Crystal record: CrRh2S4 (Fd-3m)

CrRh2S4 was modelled from MnRh2S4 (Fd-3m) by replacing Mn by Cr.

VASP relaxed the cell in r2SCAN, with PBE PAW potentials (S, Cr, Rh_pv), a 500 eV cutoff, Gaussian smearing of 0.1 eV. A copy was also relaxed with PBEsol (VASP), the machine-learned potential PET-OMat-S and vdW-DF2 (VASP).

Computing times, on virtual CPUs of a shared Intel Xeon server
Method | k-points | One run
r2SCAN (VASP) | 5×5×5 | not given
PBEsol (VASP) | 5×5×5 | not given
vdW-DF2 (VASP) | 5×5×5 | not given
MS2 (GPAW) | 5×5×5 | 18 min on 6 CPUs
PET-OMat-S | n/a | under 1 s on 1 CPU
PBEsol+DMFT (w2dynamics) | 6×6×6 | not given
One run is the wall time to compute the 14-atom cell from scratch, at fixed geometry with those k-points, plus any analysis of its bands, orbitals and charges, which differs between methods. DMFT's k-points and times are for primitive cells, which can have fewer atoms, and one run covers its bands and all the iterations of its loop.

r2SCAN tends to overstate a metal's moments. The formation energy's elemental references include the S8 molecule. vdW-DF2 is the second nonlocal van der Waals functional, made for molecules. The density of states is a broadened average over interpolated bands, and can be 20% or more from the value at the Fermi level itself. Bulk CrRh2S4 was computed with one antiparallel order, which can lower its symmetry. At its relaxed geometry under PBEsol, the parallel order ends within 15 meV per magnetic atom, so the true order is left open. That test may not hold for r2SCAN, which finds much larger moments.

Cubic, Fd-3m (No. 227, origin choice 1), with a = 9.961 Å
S 32e (0.113, 0.113, 0.387)
Cr 8a (0, 0, 0)
Rh 16d (0.125, 0.125, 0.625)

Property | r2SCAN | PBEsol | PET-OMat-S | vdW-DF2
Formation energy (eV/atom) | −0.638 | −0.494 | −0.463 | −0.578
Volume per atom (Å³) | 17.65 | 16.59 | 17.94 | 19.05
Density of states within 0.4 eV of E_F (states/eV per atom) | 0.60 | 0.62 | n/a | 0.64
Highest phonon at Γ (cm⁻¹) | n/a | n/a | 362 | 287

It has no band gap in r2SCAN, and the states at the Fermi level are mainly Cr d and Rh d. The hybrid HSE06 in the program VASP has no result, as it failed a test of convergence. Dynamical mean-field theory (PBEsol+DMFT in w2dynamics; U = 4.5 eV and J = 0.7 eV on Cr d; U = 4.5 eV and J = 0.67 eV on Rh d; a static U of 3 eV on S p) describes the paramagnet at 600 K. Such results depend on U and J, and some true Mott insulators stay metals. The paramagnet is a bad metal, in which d electrons of Cr scatter too strongly to form quasiparticles, so it has no mass enhancement. It has unscreened d moments of up to 4.0 μB.

At 0 K, r2SCAN finds a vibration that is very soft or unstable.